Trigonal Pb3Cd2S3Te2 from first principles

The starting structure is that of PbS (Fm-3m), with 2/5 of the S replaced by Te and 2/5 of the Pb replaced by Cd in one ordered arrangement.

The geometry is from PBEsol (VASP, 450 eV cutoff) under symmetry constraints. Values from the machine-learned potential PET-OMAD-S follow a separate relaxation.

Computing times, on virtual CPUs of a shared server
Method | k-points | One run
PBEsol (VASP) | 7×7×7 | 5.8 min on 1 CPU
PET-OMAD-S | n/a | under 1 s on 1 CPU
One run is the wall time to compute the 10-atom cell from scratch, at fixed geometry with those k-points, plus any analysis of its bands, orbitals and charges, which differs between methods.

Spin-orbit coupling is left out of the properties listed below, though the crystal holds Pb and Te. The formation energy's elemental references include the S8 molecule. In PBEsol, the valence edge lies off the points of symmetry and was only roughly located, which at times puts the hole mass 10% or more off.

Property | PBEsol | PET-OMAD-S
Band gap (eV) | 0.47 | n/a
Formation energy (eV/atom) | −0.424 | −0.432
Volume per atom (Å³) | 26.05 | 26.02
Bulk modulus (GPa) | n/a | 56
Harmonic-mean electron mass (m_e) | 0.204 | n/a
Harmonic-mean hole mass (m_e) | 0.48 | n/a

In PBEsol the gap is indirect; the valence edge is mainly S p and Te p; the conduction edge is mainly Pb p and Cd s.

At 0 K, PET-OMAD-S finds it unstable, with imaginary vibration in a supercell of 40 atoms (down to 37i cm⁻¹).

The crystal is trigonal (R3m). Its primitive cell in extended XYZ format, in Å:
10
Lattice="2.1014 3.6397 0 -2.1014 3.6397 0 0 -2.4264 17.0318" pbc="T T T"
S 0 0 15.054
S 0 4.853 11.671
S 0 2.426 8.919
Cd 0 0 10.301
Cd 0 2.426 3.465
Te 0 0 5.174
Te 0 4.853 1.759
Pb 0 4.853 16.716
Pb 0 2.426 13.374
Pb 0 4.853 7.242